Relaxed structures: Nb2W2SSe7

Biaxial strain was applied to Nb2W2SSe7 in the (001) plane. Positive strain is tensile. Indices refer to the conventional cell of the ordered crystal (Pm). The atoms and the rest of the lattice relaxed, so that the only stress is the imposed one.

Nb2W2SSe7 (Pm), -2% biaxial strain in the (001) plane, relaxed in PBE+D3(BJ) (VASP):
{"group": "Pm", "cell": {"a": 5.662, "b": 3.272, "c": 12.623, "beta": 90.14}, "sites": [["Nb", "1a", 0.1751, 0, 0.7486], ["Nb", "1b", 0.3236, 0.5, 0.2542], ["S", "1a", 0.1655, 0, 0.3783], ["Se", "1a", 0.1649, 0, 0.1142], ["Se", "1a", 0.8292, 0, 0.616], ["Se", "1a", 0.8297, 0, 0.8811], ["Se", "1b", 0.333, 0.5, 0.6096], ["Se", "1b", 0.3356, 0.5, 0.8873], ["Se", "1b", 0.67, 0.5, 0.1217], ["Se", "1b", 0.6721, 0.5, 0.3866], ["W", "1a", 0.8456, 0, 0.2541], ["W", "1b", 0.6556, 0.5, 0.7482]]}

Nb2W2SSe7 (Pm), -1% biaxial strain in the (001) plane, relaxed in PBE+D3(BJ) (VASP):
{"group": "Pm", "cell": {"a": 5.719, "b": 3.306, "c": 12.584, "beta": 90.19}, "sites": [["Nb", "1a", 0.1753, 0, 0.7487], ["Nb", "1b", 0.3233, 0.5, 0.2542], ["S", "1a", 0.1657, 0, 0.3776], ["Se", "1a", 0.1648, 0, 0.1145], ["Se", "1a", 0.8285, 0, 0.6167], ["Se", "1a", 0.8296, 0, 0.8806], ["Se", "1b", 0.3328, 0.5, 0.6103], ["Se", "1b", 0.3357, 0.5, 0.8868], ["Se", "1b", 0.6701, 0.5, 0.1223], ["Se", "1b", 0.6728, 0.5, 0.3859], ["W", "1a", 0.8462, 0, 0.254], ["W", "1b", 0.6551, 0.5, 0.7484]]}

Nb2W2SSe7 (Pm), +1% biaxial strain in the (001) plane, relaxed in PBE+D3(BJ) (VASP):
{"group": "Pm", "cell": {"a": 5.835, "b": 3.372, "c": 12.495, "beta": 90.19}, "sites": [["Nb", "1a", 0.1754, 0, 0.749], ["Nb", "1b", 0.3232, 0.5, 0.2544], ["S", "1a", 0.1646, 0, 0.3759], ["Se", "1a", 0.1642, 0, 0.1155], ["Se", "1a", 0.828, 0, 0.6178], ["Se", "1a", 0.8293, 0, 0.8798], ["Se", "1b", 0.3338, 0.5, 0.6117], ["Se", "1b", 0.3363, 0.5, 0.8856], ["Se", "1b", 0.6704, 0.5, 0.123], ["Se", "1b", 0.6737, 0.5, 0.3848], ["W", "1a", 0.8455, 0, 0.2538], ["W", "1b", 0.6558, 0.5, 0.7487]]}

Nb2W2SSe7 (Pm), +2% biaxial strain in the (001) plane, relaxed in PBE+D3(BJ) (VASP):
{"group": "Pm", "cell": {"a": 5.893, "b": 3.406, "c": 12.442, "beta": 90.14}, "sites": [["Nb", "1a", 0.1751, 0, 0.7489], ["Nb", "1b", 0.3229, 0.5, 0.2545], ["S", "1a", 0.1633, 0, 0.3752], ["Se", "1a", 0.1635, 0, 0.116], ["Se", "1a", 0.8281, 0, 0.618], ["Se", "1a", 0.8292, 0, 0.8796], ["Se", "1b", 0.3351, 0.5, 0.6126], ["Se", "1b", 0.337, 0.5, 0.8849], ["Se", "1b", 0.6703, 0.5, 0.1234], ["Se", "1b", 0.6737, 0.5, 0.3844], ["W", "1a", 0.8445, 0, 0.2538], ["W", "1b", 0.6574, 0.5, 0.7488]]}

Nb2W2SSe7 (Pm), +2% biaxial strain in the (001) plane, other dimensions held, relaxed in PBE+D3(BJ) (VASP):
{"group": "Pm", "cell": {"a": 5.893, "b": 3.406, "c": 12.543, "beta": 90.21}, "sites": [["Nb", "1a", 0.1752, 0, 0.7489], ["Nb", "1b", 0.3229, 0.5, 0.2544], ["S", "1a", 0.1639, 0, 0.3743], ["Se", "1a", 0.1633, 0, 0.1169], ["Se", "1a", 0.8278, 0, 0.6189], ["Se", "1a", 0.8294, 0, 0.8786], ["Se", "1b", 0.3346, 0.5, 0.6134], ["Se", "1b", 0.3372, 0.5, 0.884], ["Se", "1b", 0.6702, 0.5, 0.1243], ["Se", "1b", 0.674, 0.5, 0.3835], ["W", "1a", 0.8447, 0, 0.2538], ["W", "1b", 0.657, 0.5, 0.7488]]}
